Relaxed structures: BaSrSeTe

In BaSrSeTe, every Sr atom was replaced by Ca, Cd or Pb. Each began in the structure of BaSrSeTe, and the atoms and the lattice relaxed within its symmetry.

BaSrSeTe (R3m), relaxed in HSE06 (VASP):
{"group": "R3m", "cell": {"a": 4.701, "c": 23.145}, "sites": [["Ba", "3a", 0, 0, 0.9999], ["Se", "3a", 0, 0, 0.2512], ["Sr", "3a", 0, 0, 0.5097], ["Te", "3a", 0, 0, 0.7594]]}

BaSrSeTe (R3m), relaxed in PBEsol (GPAW):
{"group": "R3m", "cell": {"a": 4.649, "c": 22.889}, "sites": [["Ba", "3a", 0, 0, 0.0001], ["Se", "3a", 0, 0, 0.7491], ["Sr", "3a", 0, 0, 0.4902], ["Te", "3a", 0, 0, 0.2404]]}

BaCaSeTe (R3m), relaxed in PBEsol (GPAW):
{"group": "R3m", "cell": {"a": 4.535, "c": 22.357}, "sites": [["Ba", "3a", 0, 0, 0.0004], ["Ca", "3a", 0, 0, 0.4903], ["Se", "3a", 0, 0, 0.7532], ["Te", "3a", 0, 0, 0.2359]]}

BaCaSeTe (R3m), relaxed in r2SCAN (VASP):
{"group": "R3m", "cell": {"a": 4.593, "c": 22.67}, "sites": [["Ba", "3a", 0, 0, 0.9995], ["Ca", "3a", 0, 0, 0.5096], ["Se", "3a", 0, 0, 0.2472], ["Te", "3a", 0, 0, 0.7639]]}

BaCdSeTe (R3m), unstable to distortion according to a learned potential, relaxed in PBEsol (GPAW):
{"group": "R3m", "cell": {"a": 4.502, "c": 21.226}, "sites": [["Ba", "3a", 0, 0, 0.9968], ["Cd", "3a", 0, 0, 0.5067], ["Se", "3a", 0, 0, 0.2448], ["Te", "3a", 0, 0, 0.7719]]}

BaCdSeTe (R3m), unstable to distortion according to a learned potential, relaxed in r2SCAN (VASP):
{"group": "R3m", "cell": {"a": 4.552, "c": 21.671}, "sites": [["Ba", "3a", 0, 0, 0.9968], ["Cd", "3a", 0, 0, 0.5062], ["Se", "3a", 0, 0, 0.246], ["Te", "3a", 0, 0, 0.7712]]}

BaPbSeTe (R3m), relaxed in HSE06 (VASP):
{"group": "R3m", "cell": {"a": 4.663, "c": 22.855}, "sites": [["Ba", "3a", 0, 0, 0.9976], ["Pb", "3a", 0, 0, 0.5083], ["Se", "3a", 0, 0, 0.2521], ["Te", "3a", 0, 0, 0.7622]]}

BaPbSeTe (R3m), relaxed in PBEsol (GPAW):
{"group": "R3m", "cell": {"a": 4.611, "c": 22.583}, "sites": [["Ba", "3a", 0, 0, 0.0023], ["Pb", "3a", 0, 0, 0.4912], ["Se", "3a", 0, 0, 0.7486], ["Te", "3a", 0, 0, 0.2378]]}

BaPbSeTe (R3m), relaxed in r2SCAN (VASP):
{"group": "R3m", "cell": {"a": 4.68, "c": 22.861}, "sites": [["Ba", "3a", 0, 0, 0.0026], ["Pb", "3a", 0, 0, 0.4916], ["Se", "3a", 0, 0, 0.7479], ["Te", "3a", 0, 0, 0.2378]]}

BaCdSeTe (R3m), held on the lattice of BaSrSeTe, relaxed in HSE06 (VASP):
{"group": "R3m", "cell": {"a": 4.701, "c": 23.144}, "sites": [["Ba", "3a", 0, 0, 0.0081], ["Cd", "3a", 0, 0, 0.5003], ["Se", "3a", 0, 0, 0.7479], ["Te", "3a", 0, 0, 0.2235]]}

BaCdSeTe (R3m), held on the lattice of BaSrSeTe, relaxed in PBEsol (GPAW):
{"group": "R3m", "cell": {"a": 4.649, "c": 22.889}, "sites": [["Ba", "3a", 0, 0, 0.993], ["Cd", "3a", 0, 0, 0.5016], ["Se", "3a", 0, 0, 0.2494], ["Te", "3a", 0, 0, 0.7762]]}

BaCdSeTe (R3m), held on the lattice of BaSrSeTe, relaxed in r2SCAN (VASP):
{"group": "R3m", "cell": {"a": 4.711, "c": 23.195}, "sites": [["Ba", "3a", 0, 0, 0.9927], ["Cd", "3a", 0, 0, 0.5008], ["Se", "3a", 0, 0, 0.2511], ["Te", "3a", 0, 0, 0.7755]]}
